TiNb3Ir8 (P-4m2)

This crystal was modelled from TiNb3Co8 (P-4m2; itself made from NbCo2 by substitution) by replacing Co by Ir.

How was it computed?
We optimised the atoms and lattice with plane-wave PBE in VASP, keeping the symmetry. For comparison we relaxed it with the machine-learned potential MACE-MPA-0.

Computing times, on virtual CPUs of a shared server
Method | k-points | One run
PBE (VASP) | 6×6×5 | 3.9 min on 2 CPUs
LAK (VASP) | 6×6×5 | 14 min on 4 CPUs
MACE-MPA-0 | n/a | under 1 s on 1 CPU
One run is the wall time to compute the 12-atom cell from scratch, at fixed geometry with those k-points, plus any analysis of its bands, orbitals and charges, which differs between methods.

A machine-learned potential finds that this structure, once disturbed, distorts and gains at least 171 meV per atom. The density of states is a broadened average over interpolated bands, and can be 20% or more from the value at the Fermi level itself.

Where are the atoms?
data_TiNb3Ir8
_symmetry_space_group_name_H-M 'P-4m2'
_symmetry_Int_Tables_number 115
_cell_length_a 5.159
_cell_length_b 5.159
_cell_length_c 7.292
_cell_angle_alpha 90
_cell_angle_beta 90
_cell_angle_gamma 90
loop_
_atom_site_label
_atom_site_fract_x
_atom_site_fract_y
_atom_site_fract_z
Ti1 0 0 0
Ir1 0.2505 0 0.3752
Ir2 0.5 0.25 0.1254
Nb1 0 0.5 0.2496
Nb2 0.5 0.5 0.5

What is known of its stability?
At 0 K, MACE-MPA-0 finds it unstable, with imaginary vibration at the zone centre (down to 82i cm⁻¹).

What does the calculation predict?
Formation energy (eV/atom): PBE gives −0.269, MACE-MPA-0 gives −0.294
Volume per atom (Å³): PBE gives 16.17, MACE-MPA-0 gives 16.19
Density of states within 0.4 eV of E_F (states/eV per atom): PBE gives 1.24

It has no band gap in PBE, and the states at the Fermi level are mainly Ir d and Nb d.